Relaxed structures: Ca2SnTe3

In Ca2SnTe3, a fraction x of the Te atoms was replaced by Se. Every composition used one cell of 12 atoms with 6 of these sites, and the atoms and the lattice relaxed.

Ca2SnTe2Se (C2/m), relaxed in r2SCAN:
{"group": "C2/m", "cell": {"a": 23.066, "b": 4.426, "c": 7.688, "beta": 109.43}, "sites": [["Ca", "4i", 0.161, 0, 0.478], ["Ca", "4i", 0.1673, 0.5, 0.0165], ["Se", "4i", 0.0832, 0.5, 0.2474], ["Sn", "2a", 0, 0, 0], ["Sn", "2d", 0, 0.5, 0.5], ["Te", "4i", 0.0851, 0, 0.7531], ["Te", "4i", 0.2463, 0.5, 0.7431]]}

Ca4Sn2Te3Se3 (C2/m), relaxed in r2SCAN:
{"group": "C2/m", "cell": {"a": 22.926, "b": 4.365, "c": 7.534, "beta": 108.75}, "sites": [["Ca", "4i", 0.0805, 0.5, 0.9179], ["Ca", "4i", 0.0832, 0, 0.411], ["Se", "2a", 0, 0, 0], ["Se", "4i", 0.1577, 0, 0.8221], ["Sn", "4i", 0.2404, 0.5, 0.7602], ["Te", "2d", 0, 0.5, 0.5], ["Te", "4i", 0.1706, 0.5, 0.3332]]}

Ca2SnSe3 (P-3m1), relaxed in HSE06:
{"group": "P-3m1", "cell": {"a": 4.225, "c": 10.435}, "sites": [["Ca", "2d", "1/3", "2/3", 0.6637], ["Se", "1b", 0, 0, 0.5], ["Se", "2d", "1/3", "2/3", 0.1727], ["Sn", "1a", 0, 0, 0]]}
